Crystal record: TiTa4Ni3 (I4/mcm)

The starting structure is that of Ti5Ga3 (I4/mcm), with Ga replaced by Ni, and the Ti on one of its sites replaced by Ta.

Method
VASP relaxed the atoms and the lattice in PBE, with PBE PAW potentials (Ti_pv, Ni_pv, Ta_pv), a 520 eV cutoff, Gaussian smearing of 0.1 eV and 6×6×6 k-points along the computed cell's own vectors. The spins are collinear and spin–orbit coupling is left out, so no moment has an orbital part. An atom's moment is the part within a sphere round it, so the atoms' moments needn't add up to the cell's.

Computing times, on virtual CPUs of a shared Intel Xeon server
Method | k-points | Work | Runs | Total CPU time
PBE (VASP) | 6×6×6 | 1 cell of 16 atoms, relaxed | 5 | 7.9 h
A total includes any relaxation, mostly from another method's geometry, and further runs for band edges, spin states, other properties or references, whose cells and meshes can differ.

The PBE formation energy is against the pure elements, each relaxed by the same method, and has no fitted corrections. In a test on known compounds, such values lay typically 0.05 eV per atom from measured enthalpies, and over 0.18 in one case of ten. It doesn't show whether the crystal is stable against other compounds.

Structure
The crystal is tetragonal, I4/mcm (No. 140), with a = 10.014 Å, c = 4.847 Å. These and the sites are of the conventional cell, and the computed one has 16 atoms.

Element | Site | Position | Spin moment in PBE (μB)
Ti | 4b | 0, 1/2, 1/4 | 0.00
Ni | 8h | 0.3362, 0.1638, 0 | 0.00
Ni | 4a | 0, 0, 1/4 | 0.00
Ta | 16k | 0.0806, 0.2159, 0 | 0.00

Results
Property | Method and value
Net spin moment of the 16-atom cell | PBE gives 0.00 μB
Formation energy | PBE gives −0.157 eV/atom
Volume | PBE gives 15.19 Å³ per atom

In PBE the state given has no atom with a moment of 0.1 μB or more, and no gap or one of under 0.1 eV. Its spins started with sizes of 1.5 μB on Ni. The crystal was first relaxed from a start with parallel spins, and two other patterns of signs were then tried at that geometry. Both ended with much the same moments as the first. An order that wasn't tried may lie lower. The relaxation kept the symmetry of the atoms and their starting spins. Any distortions of under 0.02 Å were then averaged out.